Computed properties of HfSnSiGeO8 (Cmm2)

This crystal was modelled from SnGeO4 (P2/m; itself made from SnO2 by substitution) by replacing 50% of the Ge by Si in an ordered pattern, then replacing 50% of the Sn by Hf in an ordered pattern.

The geometry is from PBEsol (VASP, 520 eV cutoff) under symmetry constraints. Single-point runs followed with the hybrid HSE06@PBE (GPAW). Values from the machine-learned potential MACE-MPA-0 follow a separate relaxation.

Computing times, on virtual CPUs of a shared Intel Xeon (Granite Rapids) server
Method | k-points | One run
PBEsol (VASP) | 6×6×4 | not given
r2SCAN (our DFT code) | 6×6×4 | 84 s on 1 CPU
HSE06@PBE (GPAW) | 3×3×2 | not given
MACE-MPA-0 | n/a | under 1 s on 1 CPU
One run is the wall time to compute the 12-atom cell from scratch, at fixed geometry with those k-points, plus any analysis of its bands, orbitals and charges, which differs between methods.

Band gap (eV): PBEsol gives 2.08, HSE06@PBE gives 3.94
Formation energy (eV/atom): PBEsol gives −2.394, MACE-MPA-0 gives −2.427
Volume per atom (Å³): PBEsol gives 10.44, MACE-MPA-0 gives 10.63
Bulk modulus (GPa): PBEsol gives 234, MACE-MPA-0 gives 214

In PBEsol the gap is direct in this ordered cell; the valence edge is mainly O p.

At 0 K, PBEsol finds no imaginary vibration at the zone centre. Its PBEsol energy of mixing from Sn2SiGeO8 and Hf2SiGeO8 in the Cmmm structure is +9 meV/atom.

The crystal is orthorhombic (Cmm2). Its primitive cell in extended XYZ format, in Å:
12
Lattice="4.5712 0 0.0382 -0.0389 0 -4.5712 0 5.9947 0" pbc="T T T"
O 1.431 5.913 -3.101
O 1.432 3.067 -3.101
O 3.582 1.495 -3.582
O 3.528 4.515 -3.528
O 0.95 1.495 -0.951
O 1.005 4.515 -1.005
O 3.101 5.913 -1.432
O 3.1 3.067 -1.432
Ge 2.266 1.496 -2.267
Si 2.266 4.497 -2.267
Hf 0 5.961 0
Sn 0 3.027 0

Hf has 6 O at 2.03 to 2.08 Å; Si has 6 O at 1.78 to 1.85 Å; Sn has 6 O at 2.04 to 2.08 Å.